Relaxed structures: SrCaCd4P4

One point defect at a time was put into SrCaCd4P4: Cd vacancy (site 1 of 2); P vacancy (next to 2 Ca, 4 Cd and 1 Sr). The perfect cell has 30 atoms. Its lattice was held, and the atoms relaxed.

SrCaCd4P4 (C2/m), relaxed in r2SCAN+D3(BJ)-ATM:
{"group": "C2/m", "cell": {"a": 16.089, "b": 4.306, "c": 7.451, "beta": 117.57}, "sites": [["Ca", "2d", 0, 0.5, 0.5], ["Cd", "4i", 0.1813, 0.5, 0.015], ["Cd", "4i", 0.1821, 0, 0.5151], ["P", "4i", 0.1234, 0, 0.7865], ["P", "4i", 0.1237, 0.5, 0.2945], ["Sr", "2a", 0, 0, 0]]}

A neutral Cd vacancy (site 1 of 2) in SrCaCd4P4 (C2/m), 30-atom cell, relaxed in r2SCAN:
29
Lattice="4.323 -0.0015 7.1776 4.3187 7.4882 0.001 -6.4841 3.7485 7.1765" pbc="T T T"
P 0.022 2.529 1.626
P 2.108 6.253 1.809
Cd 4.296 4.995 2.583
Cd -1.971 1.336 2.75
Cd 1.986 1.346 2.743
Cd 0.015 4.832 2.728
Cd 2.111 6.28 4.595
P 2.131 1.216 5.355
P -0.044 4.972 5.37
P 4.336 4.998 5.351
P 2.217 8.776 5.398
Sr 2.113 3.712 7.104
Ca -2.128 3.731 7.156
Ca 6.454 3.747 7.17
Sr -0.006 7.49 7.186
Ca 4.347 7.527 7.156
Sr 8.634 7.486 7.167
P 0.011 2.468 8.997
P -2.223 6.212 8.964
P 2.209 6.234 8.971
P 0.022 10.032 8.974
Cd -0.007 4.995 9.763
Cd 2.157 8.734 9.769
Cd 2.191 6.237 11.735
Cd 0.004 10.002 11.737
Cd 0.036 2.464 11.762
Cd -2.182 6.208 11.752
P 0.035 5.002 12.544
P 2.131 8.717 12.55

A neutral Cd vacancy (site 1 of 2) in SrCaCd4P4 (C2/m), 30-atom cell, relaxed in PBEsol:
29
Lattice="4.2789 -0.002 7.0616 4.2741 7.4125 0.0008 -6.4188 3.7114 7.0608" pbc="T T T"
P 0.02 2.502 1.591
P 2.084 6.192 1.769
Cd 4.251 4.947 2.542
Cd -1.965 1.317 2.692
Cd 1.975 1.325 2.679
Cd 0.012 4.794 2.67
Cd 2.088 6.217 4.532
P 2.087 1.216 5.274
P -0.041 4.9 5.29
P 4.29 4.947 5.278
P 2.216 8.696 5.318
Sr 4.265 -0.001 7.046
Ca -2.106 3.695 7.044
Sr 2.094 3.677 6.997
Ca 4.299 7.445 7.044
Ca 6.39 3.711 7.052
Sr -0.002 7.413 7.064
P 0.013 2.443 8.846
P -2.2 6.15 8.805
P 2.187 6.172 8.815
P 0.02 9.931 8.814
Cd -0.008 4.947 9.609
Cd 2.133 8.647 9.614
Cd 0.043 2.439 11.582
Cd -2.165 6.144 11.565
Cd 2.172 6.17 11.555
Cd 0.004 9.905 11.554
P 0.03 4.953 12.358
P 2.111 8.63 12.36

A neutral Cd vacancy (site 1 of 2) in SrCaCd4P4 (C2/m), 30-atom cell, relaxed in r2SCAN+D3(BJ)-ATM:
29
Lattice="4.3036 -0.0016 7.131 4.2995 7.4548 0.0009 -6.4553 3.7317 7.1301" pbc="T T T"
P 0.022 2.517 1.608
P 2.097 6.225 1.792
Cd 4.278 4.973 2.565
Cd -1.96 1.33 2.73
Cd 1.978 1.338 2.719
Cd 0.016 4.809 2.708
Cd 2.101 6.253 4.569
P 2.109 1.217 5.323
P -0.044 4.939 5.338
P 4.317 4.976 5.323
P 2.219 8.741 5.367
Ca -2.117 3.714 7.112
Sr 2.103 3.697 7.06
Ca 6.428 3.732 7.122
Sr -0.004 7.455 7.138
Ca 4.327 7.491 7.112
Sr 8.592 7.452 7.118
P 0.012 2.456 8.936
P -2.213 6.184 8.898
P 2.201 6.206 8.908
P 0.022 9.988 8.909
Cd -0.007 4.974 9.701
Cd 2.147 8.695 9.707
Cd 0.039 2.454 11.69
Cd -2.176 6.181 11.677
Cd 2.181 6.208 11.662
Cd 0.002 9.96 11.661
P 0.032 4.981 12.471
P 2.122 8.679 12.474

A neutral P vacancy (next to 2 Ca, 4 Cd and 1 Sr) in SrCaCd4P4 (C2/m), 30-atom cell, relaxed in r2SCAN:
29
Lattice="4.323 -0.0015 7.1776 4.3187 7.4882 0.001 -6.4841 3.7485 7.1765" pbc="T T T"
Ca 2.161 3.742 0.019
Sr 4.317 7.486 0.034
P -0.076 2.489 1.832
P 2.127 6.25 1.826
Cd 2.109 1.257 2.634
Cd -0.015 4.975 2.631
Cd 4.363 5.005 2.602
Cd -0.03 2.486 4.582
Cd 2.139 6.261 4.576
P 2.111 1.224 5.443
P -0.05 4.98 5.425
P 4.349 4.986 5.384
P 2.162 8.776 5.461
Ca -2.279 3.848 7.11
Ca 4.332 7.321 7.093
Sr 2.186 3.776 7.152
Sr 0.009 7.491 7.225
P -2.202 6.23 9.003
P 2.197 6.279 8.995
P 0.135 10.004 9.014
Cd 0.01 4.79 9.696
Cd 2.493 8.818 9.703
Cd 6.235 8.791 9.79
Cd 0.018 2.542 11.634
Cd -2.162 6.206 11.735
Cd 2.122 6.288 11.703
Cd 0.066 9.965 11.724
P 0.012 5.026 12.604
P 2.188 8.748 12.577

A neutral P vacancy (next to 2 Ca, 4 Cd and 1 Sr) in SrCaCd4P4 (C2/m), 30-atom cell, relaxed in PBEsol:
29
Lattice="4.2789 -0.002 7.0616 4.2741 7.4125 0.0008 -6.4188 3.7114 7.0608" pbc="T T T"
Ca 2.14 3.704 0.018
Sr 4.274 7.408 0.032
P -0.067 2.467 1.785
P 2.105 6.195 1.786
Cd 2.091 1.242 2.587
Cd -0.013 4.928 2.582
Cd 4.314 4.952 2.557
Cd -0.026 2.462 4.506
Cd 2.119 6.2 4.503
P -0.048 4.93 5.349
P 4.301 4.934 5.31
P 2.092 1.21 5.367
P 2.138 8.688 5.383
Sr 2.16 3.736 7.038
Ca -2.245 3.798 7
Ca 4.282 7.26 6.984
Sr 0.007 7.412 7.106
P -2.173 6.161 8.846
P 2.169 6.214 8.839
P 0.123 9.9 8.854
Cd 0.01 4.747 9.548
Cd 2.446 8.737 9.541
Cd 6.184 8.714 9.625
Cd 0.018 2.508 11.451
Cd 2.105 6.22 11.518
Cd 0.054 9.864 11.54
Cd -2.142 6.145 11.551
P 0.013 4.968 12.405
P 2.164 8.659 12.38

A neutral P vacancy (next to 2 Ca, 4 Cd and 1 Sr) in SrCaCd4P4 (C2/m), 30-atom cell, relaxed in r2SCAN+D3(BJ)-ATM:
29
Lattice="4.3036 -0.0016 7.131 4.2995 7.4548 0.0009 -6.4553 3.7317 7.1301" pbc="T T T"
Ca 2.151 3.727 0.019
Sr 4.299 7.451 0.035
P -0.081 2.475 1.815
P 2.119 6.22 1.808
Cd 2.097 1.25 2.616
Cd -0.014 4.951 2.611
Cd 4.347 4.983 2.586
Cd -0.032 2.473 4.549
Cd 2.131 6.233 4.545
P 2.1 1.217 5.414
P -0.05 4.958 5.394
P 4.329 4.963 5.354
P 2.152 8.736 5.429
Ca 4.311 7.293 7.048
Ca -2.26 3.829 7.069
Sr 2.169 3.757 7.108
Sr 0.009 7.455 7.18
P -2.193 6.202 8.94
P 2.187 6.252 8.933
P 0.142 9.958 8.951
Cd 0.009 4.764 9.634
Cd 2.504 8.787 9.63
Cd 6.184 8.757 9.714
Cd 0.019 2.534 11.575
Cd 2.113 6.261 11.625
Cd 0.066 9.918 11.649
Cd -2.156 6.178 11.662
P 0.013 5.006 12.528
P 2.179 8.709 12.5
